Relaxed structures: HfTi3O8

In HfTi3O8, a fraction x of the Hf atoms was replaced by Zr. Every composition used one cell of 24 atoms with 2 of these sites, and the atoms and the lattice relaxed.

HfTi3O8 (Immm), relaxed in PBEsol (GPAW):
{"group": "Immm", "cell": {"a": 6.038, "b": 6.565, "c": 6.613}, "sites": [["Hf", "2c", 0, 0, 0.5], ["O", "4i", 0, 0, 0.1885], ["O", "4j", 0, 0.5, 0.3074], ["O", "8n", 0.2357, 0.2999, 0], ["Ti", "2d", 0, 0.5, 0], ["Ti", "4e", 0.2499, 0, 0]]}

HfTi3O8 (Immm), relaxed in LDA+U (Quantum ESPRESSO):
{"group": "Immm", "cell": {"a": 6.047, "b": 6.51, "c": 6.557}, "sites": [["Hf", "2c", 0, 0, 0.5], ["O", "4i", 0, 0, 0.1889], ["O", "4j", 0, 0.5, 0.3069], ["O", "8n", 0.2378, 0.3006, 0], ["Ti", "2d", 0, 0.5, 0], ["Ti", "4e", 0.2493, 0, 0]]}

HfTi3O8 (Immm), relaxed in TPSS (VASP):
{"group": "Immm", "cell": {"a": 6.084, "b": 6.599, "c": 6.645}, "sites": [["Hf", "2c", 0, 0, 0.5], ["O", "4i", 0, 0, 0.1893], ["O", "4j", 0, 0.5, 0.3072], ["O", "8n", 0.2374, 0.3006, 0], ["Ti", "2d", 0, 0.5, 0], ["Ti", "4e", 0.2496, 0, 0]]}

HfZrTi6O16 (Pmmm), unstable to distortion according to a learned potential, relaxed in PBEsol (GPAW):
{"group": "Pmmm", "cell": {"a": 6.043, "b": 6.562, "c": 6.615}, "sites": [["Hf", "1f", 0.5, 0.5, 0], ["O", "2q", 0, 0, 0.1883], ["O", "2r", 0, 0.5, 0.3075], ["O", "2s", 0.5, 0, 0.1924], ["O", "2t", 0.5, 0.5, 0.3115], ["O", "4y", 0.2357, 0.3, 0], ["O", "4z", 0.2649, 0.2, 0.5], ["Ti", "1d", 0.5, 0, 0.5], ["Ti", "1e", 0, 0.5, 0], ["Ti", "2i", 0.2499, 0, 0], ["Ti", "2l", 0.2502, 0.5, 0.5], ["Zr", "1c", 0, 0, 0.5]]}

HfZrTi6O16 (Pmmm), unstable to distortion according to a learned potential, relaxed in LDA+U (Quantum ESPRESSO):
{"group": "Pmmm", "cell": {"a": 6.056, "b": 6.512, "c": 6.565}, "sites": [["Hf", "1f", 0.5, 0.5, 0], ["O", "2q", 0, 0, 0.1878], ["O", "2r", 0, 0.5, 0.3072], ["O", "2s", 0.5, 0, 0.1928], ["O", "2t", 0.5, 0.5, 0.3109], ["O", "4y", 0.2378, 0.3008, 0], ["O", "4z", 0.2641, 0.1998, 0.5], ["Ti", "1d", 0.5, 0, 0.5], ["Ti", "1e", 0, 0.5, 0], ["Ti", "2i", 0.2496, 0, 0], ["Ti", "2l", 0.2509, 0.5, 0.5], ["Zr", "1c", 0, 0, 0.5]]}

HfZrTi6O16 (Pmmm), unstable to distortion according to a learned potential, relaxed in TPSS (VASP):
{"group": "Pmmm", "cell": {"a": 6.096, "b": 6.603, "c": 6.656}, "sites": [["Hf", "1f", 0.5, 0.5, 0], ["O", "2q", 0, 0, 0.1878], ["O", "2r", 0, 0.5, 0.3074], ["O", "2s", 0.5, 0, 0.1926], ["O", "2t", 0.5, 0.5, 0.3105], ["O", "4y", 0.2374, 0.3007, 0], ["O", "4z", 0.2651, 0.2002, 0.5], ["Ti", "1d", 0.5, 0, 0.5], ["Ti", "1e", 0, 0.5, 0], ["Ti", "2i", 0.2499, 0, 0], ["Ti", "2l", 0.2508, 0.5, 0.5], ["Zr", "1c", 0, 0, 0.5]]}

ZrTi3O8 (Immm), relaxed in PBEsol (GPAW):
{"group": "Immm", "cell": {"a": 6.049, "b": 6.558, "c": 6.617}, "sites": [["O", "4i", 0, 0, 0.1883], ["O", "4j", 0, 0.5, 0.3076], ["O", "8n", 0.2351, 0.3001, 0], ["Ti", "2d", 0, 0.5, 0], ["Ti", "4e", 0.2498, 0, 0], ["Zr", "2c", 0, 0, 0.5]]}

ZrTi3O8 (Immm), relaxed in LDA+U (Quantum ESPRESSO):
{"group": "Immm", "cell": {"a": 6.064, "b": 6.514, "c": 6.573}, "sites": [["O", "4i", 0, 0, 0.188], ["O", "4j", 0, 0.5, 0.3074], ["O", "8n", 0.2358, 0.3003, 0], ["Ti", "2d", 0, 0.5, 0], ["Ti", "4e", 0.2494, 0, 0], ["Zr", "2c", 0, 0, 0.5]]}

ZrTi3O8 (Immm), relaxed in TPSS (VASP):
{"group": "Immm", "cell": {"a": 6.109, "b": 6.606, "c": 6.667}, "sites": [["O", "4i", 0, 0, 0.188], ["O", "4j", 0, 0.5, 0.3077], ["O", "8n", 0.2349, 0.3, 0], ["Ti", "2d", 0, 0.5, 0], ["Ti", "4e", 0.2496, 0, 0], ["Zr", "2c", 0, 0, 0.5]]}
